Computed properties of CaCu2Al (R3m)

The starting structure is a calculated one from the Alexandria database (agm003176776).

How was it computed?
r2SCAN: meta-GGA DFT (our DFT code), gave the structure
HSE06: hybrid DFT (our DFT code), at the r2SCAN geometry
PBEsol: plane-wave DFT (our DFT code), relaxed for itself
SevenNet-0: machine-learned potential, relaxed for itself

Computing times, on virtual CPUs of a shared AMD EPYC server
Method | k-points | One run
r2SCAN (our DFT code) | 10×10×10 | 47 s on 1 CPU
r2SCAN (VASP) | 10×10×10 | not given
PBEsol (our DFT code) | 10×10×10 | 31 s on 1 CPU
MS-PBEl (VASP) | 10×10×10 | not given
r2SCAN (our DFT code, second run) | 10×10×10 | 27 s on 1 CPU
HSE06 (our DFT code) | 10×10×10 | 50 s on 8 CPUs
HSE12s (our DFT code) | 10×10×10 | 56 s on 8 CPUs
SevenNet-0 | n/a | under 1 s on 1 CPU
One run is the wall time to compute the 4-atom cell from scratch, at fixed geometry with those k-points, plus any analysis of its bands, orbitals and charges, which differs between methods.

The Fermi velocity is from interpolated bands, which at times puts it 10 to 20% too low. HSE06 tends to make a metal's bands too wide and its moments too large, so a GGA is often nearer to measurement. The density of states is a broadened average over interpolated bands, and can be 20% or more from the value at the Fermi level itself.

Where are the atoms?
The crystal is trigonal (R3m). Its primitive cell in JSON:
{"lattice_angstrom": [[4.1955, 0.0, 0.0], [-2.0978, -3.6334, 0.0], [0.0, 2.4223, -5.1781]], "species": ["Al", "Ca", "Cu", "Cu"], "fractional": [[0.8066, 0.6131, 0.4197], [0.9986, 0.9972, 0.9959], [0.1889, 0.3779, 0.5668], [0.5051, 0.0101, 0.5152]]}

What does the calculation predict?
Formation energy (eV/atom): r2SCAN gives −0.188, PBEsol gives −0.156, SevenNet-0 gives −0.206
Volume per atom (Å³): r2SCAN gives 19.73, PBEsol gives 19.27, SevenNet-0 gives 19.72
Bulk modulus (GPa): PBEsol gives 59, SevenNet-0 gives 56
Density of states at E_F (states/eV per atom): r2SCAN gives 0.44, HSE06 gives 0.38, PBEsol gives 0.50
Shear modulus (GPa): PBEsol gives 23, SevenNet-0 gives 23
Highest phonon at Γ (cm⁻¹): PBEsol gives 299, SevenNet-0 gives 299
Mean Fermi velocity (10⁵ m/s): r2SCAN gives 6.4, HSE06 gives 7.6, PBEsol gives 6.0

It has no band gap in r2SCAN. It has none in HSE06 or HSE12s either.

What is known of its stability?
At 0 K, PBEsol finds no imaginary vibration at the zone centre.